Relaxed structures: CsKCl2F2

One point defect at a time was put into CsKCl2F2: Cl vacancy (5-fold site); Cs vacancy; K-on-Cs antisite. The perfect cell has 30 atoms. Its lattice was held, and the atoms relaxed.

CsKCl2F2 (I4mm), relaxed in r2SCAN (our DFT code):
{"group": "I4mm", "cell": {"a": 4.016, "c": 19.171}, "sites": [["Cl", "2a", 0, 0, 0.2748], ["Cl", "2a", 0, 0, 0.3844], ["Cs", "2a", 0, 0, 0.0028], ["F", "2a", 0, 0, 0.1605], ["F", "2a", 0, 0, 0.5358], ["K", "2a", 0, 0, 0.6668]]}

CsKCl2F2 (I4mm), relaxed in r2SCAN+D4 (our DFT code):
{"group": "I4mm", "cell": {"a": 3.997, "c": 19.115}, "sites": [["Cl", "2a", 0, 0, 0.2746], ["Cl", "2a", 0, 0, 0.3845], ["Cs", "2a", 0, 0, 0.0025], ["F", "2a", 0, 0, 0.1603], ["F", "2a", 0, 0, 0.5361], ["K", "2a", 0, 0, 0.6672]]}

CsKCl2F2 (I4mm), relaxed in vdW-DF2 (SIESTA):
{"group": "I4mm", "cell": {"a": 4.015, "c": 19.202}, "sites": [["Cl", "2a", 0, 0, 0.275], ["Cl", "2a", 0, 0, 0.3902], ["Cs", "2a", 0, 0, 0.0016], ["F", "2a", 0, 0, 0.1564], ["F", "2a", 0, 0, 0.5343], ["K", "2a", 0, 0, 0.6677]]}

A neutral Cl vacancy (5-fold site) in CsKCl2F2 (I4mm), 30-atom cell, spin-polarized, relaxed in r2SCAN (our DFT code):
{"group": "I4", "cell": {"a": 8.981, "c": 19.171}, "sites": [["Cl", "2a", 0, 0, 0.3295], ["Cl", "8c", 0.0995, 0.3012, 0.8257], ["Cl", "8c", 0.1012, 0.3025, 0.7159], ["Cs", "2a", 0, 0, 0.6009], ["Cs", "8c", 0.0995, 0.2976, 0.0966], ["F", "2a", 0, 0, 0.06], ["F", "2a", 0, 0, 0.447], ["F", "8c", 0.0986, 0.3001, 0.5641], ["F", "8c", 0.0988, 0.3005, 0.9393], ["K", "2a", 0, 0, 0.9303], ["K", "8c", 0.0997, 0.299, 0.4323]]}

A neutral Cl vacancy (5-fold site) in CsKCl2F2 (I4mm), 30-atom cell, spin-polarized, relaxed in PBEsol (our DFT code):
{"group": "I4", "cell": {"a": 8.988, "c": 18.713}, "sites": [["Cl", "2a", 0, 0, 0.1303], ["Cl", "8c", 0.1001, 0.3019, 0.6238], ["Cl", "8c", 0.1006, 0.303, 0.5112], ["Cs", "2a", 0, 0, 0.4027], ["Cs", "8c", 0.0995, 0.2962, 0.8977], ["F", "2a", 0, 0, 0.2493], ["F", "2a", 0, 0, 0.862], ["F", "8c", 0.0982, 0.3007, 0.3676], ["F", "8c", 0.1, 0.3013, 0.7399], ["K", "2a", 0, 0, 0.7294], ["K", "8c", 0.0995, 0.2997, 0.2323]]}

A neutral Cl vacancy (5-fold site) in CsKCl2F2 (I4mm), 30-atom cell, spin-polarized, relaxed in r2SCAN+D4 (our DFT code):
{"group": "I4", "cell": {"a": 8.937, "c": 19.115}, "sites": [["Cl", "2a", 0, 0, 0.1278], ["Cl", "8c", 0.0994, 0.3009, 0.626], ["Cl", "8c", 0.101, 0.3021, 0.516], ["Cs", "2a", 0, 0, 0.4006], ["Cs", "8c", 0.0994, 0.2974, 0.8972], ["F", "2a", 0, 0, 0.2458], ["F", "2a", 0, 0, 0.8601], ["F", "8c", 0.0985, 0.3001, 0.3638], ["F", "8c", 0.0989, 0.3004, 0.7397], ["K", "2a", 0, 0, 0.7302], ["K", "8c", 0.0997, 0.299, 0.2319]]}

A neutral Cs vacancy in CsKCl2F2 (I4mm), 30-atom cell, spin-polarized, relaxed in r2SCAN (our DFT code):
{"group": "I4", "cell": {"a": 8.981, "c": 19.171}, "sites": [["Cl", "2a", 0, 0, 0.2104], ["Cl", "2a", 0, 0, 0.3202], ["Cl", "8c", 0.0958, 0.3013, 0.7167], ["Cl", "8c", 0.1, 0.2994, 0.8256], ["Cs", "8c", 0.1214, 0.3029, 0.0972], ["F", "2a", 0, 0, 0.0683], ["F", "2a", 0, 0, 0.4325], ["F", "8c", 0.1037, 0.3252, 0.564], ["F", "8c", 0.1057, 0.2974, 0.9391], ["K", "2a", 0, 0, 0.9365], ["K", "8c", 0.0954, 0.296, 0.4343]]}

A neutral Cs vacancy in CsKCl2F2 (I4mm), 30-atom cell, spin-polarized, relaxed in PBEsol (our DFT code):
{"group": "I4", "cell": {"a": 8.988, "c": 18.713}, "sites": [["Cl", "2a", 0, 0, 0.011], ["Cl", "2a", 0, 0, 0.124], ["Cl", "8c", 0.0917, 0.2996, 0.5058], ["Cl", "8c", 0.0967, 0.2999, 0.6176], ["Cs", "8c", 0.113, 0.294, 0.8983], ["F", "2a", 0, 0, 0.2356], ["F", "2a", 0, 0, 0.8631], ["F", "8c", 0.0961, 0.3163, 0.3767], ["F", "8c", 0.1051, 0.302, 0.7383], ["K", "2a", 0, 0, 0.7303], ["K", "8c", 0.0965, 0.2978, 0.2413]]}

A neutral Cs vacancy in CsKCl2F2 (I4mm), 30-atom cell, spin-polarized, relaxed in r2SCAN+D4 (our DFT code):
{"group": "I4", "cell": {"a": 8.937, "c": 19.115}, "sites": [["Cl", "2a", 0, 0, 0.0106], ["Cl", "2a", 0, 0, 0.1205], ["Cl", "8c", 0.096, 0.3009, 0.5163], ["Cl", "8c", 0.0998, 0.2993, 0.6254], ["Cs", "8c", 0.1209, 0.3028, 0.8975], ["F", "2a", 0, 0, 0.233], ["F", "2a", 0, 0, 0.8681], ["F", "8c", 0.1033, 0.324, 0.3642], ["F", "8c", 0.1047, 0.2976, 0.7393], ["K", "2a", 0, 0, 0.736], ["K", "8c", 0.0957, 0.2964, 0.2341]]}

A neutral Cs vacancy in CsKCl2F2 (I4mm), 30-atom cell, spin-polarized, relaxed in vdW-DF2 (SIESTA):
{"group": "I4", "cell": {"a": 8.978, "c": 19.202}, "sites": [["Cl", "2a", 0, 0, 0.0092], ["Cl", "2a", 0, 0, 0.1248], ["Cl", "8c", 0.0927, 0.2924, 0.5085], ["Cl", "8c", 0.0969, 0.2983, 0.6229], ["Cs", "8c", 0.1135, 0.3001, 0.898], ["F", "2a", 0, 0, 0.2394], ["F", "2a", 0, 0, 0.864], ["F", "8c", 0.0995, 0.3128, 0.3689], ["F", "8c", 0.1015, 0.3011, 0.7425], ["K", "2a", 0, 0, 0.7305], ["K", "8c", 0.0973, 0.2964, 0.2361]]}

A neutral K-on-Cs antisite in CsKCl2F2 (I4mm), 30-atom cell, relaxed in r2SCAN (our DFT code):
{"group": "I4", "cell": {"a": 8.981, "c": 19.171}, "sites": [["Cl", "2a", 0, 0, 0.2187], ["Cl", "2a", 0, 0, 0.3283], ["Cl", "8c", 0.0975, 0.2879, 0.713], ["Cl", "8c", 0.0983, 0.2965, 0.8222], ["Cs", "8c", 0.0966, 0.302, 0.0971], ["F", "2a", 0, 0, 0.0637], ["F", "2a", 0, 0, 0.4427], ["F", "8c", 0.0956, 0.2798, 0.5685], ["F", "8c", 0.098, 0.3036, 0.9399], ["K", "2a", 0, 0, 0.5844], ["K", "2a", 0, 0, 0.9316], ["K", "8c", 0.1013, 0.2991, 0.4356]]}

A neutral K-on-Cs antisite in CsKCl2F2 (I4mm), 30-atom cell, relaxed in PBEsol (our DFT code):
{"group": "I4", "cell": {"a": 8.988, "c": 18.713}, "sites": [["Cl", "2a", 0, 0, 0.0132], ["Cl", "2a", 0, 0, 0.1257], ["Cl", "8c", 0.0977, 0.2875, 0.5094], ["Cl", "8c", 0.098, 0.2959, 0.6217], ["Cs", "8c", 0.0969, 0.3025, 0.8989], ["F", "2a", 0, 0, 0.2426], ["F", "2a", 0, 0, 0.8682], ["F", "8c", 0.0962, 0.2805, 0.3707], ["F", "8c", 0.0973, 0.3035, 0.7411], ["K", "2a", 0, 0, 0.3868], ["K", "2a", 0, 0, 0.7322], ["K", "8c", 0.1008, 0.299, 0.2346]]}

A neutral K-on-Cs antisite in CsKCl2F2 (I4mm), 30-atom cell, relaxed in r2SCAN+D4 (our DFT code):
{"group": "I4", "cell": {"a": 8.937, "c": 19.115}, "sites": [["Cl", "2a", 0, 0, 0.0187], ["Cl", "2a", 0, 0, 0.1285], ["Cl", "8c", 0.0974, 0.2875, 0.5127], ["Cl", "8c", 0.0983, 0.2964, 0.6221], ["Cs", "8c", 0.096, 0.302, 0.8973], ["F", "2a", 0, 0, 0.243], ["F", "2a", 0, 0, 0.8633], ["F", "8c", 0.0956, 0.2796, 0.3686], ["F", "8c", 0.0981, 0.3038, 0.7401], ["K", "2a", 0, 0, 0.385], ["K", "2a", 0, 0, 0.7311], ["K", "8c", 0.1015, 0.2991, 0.2354]]}
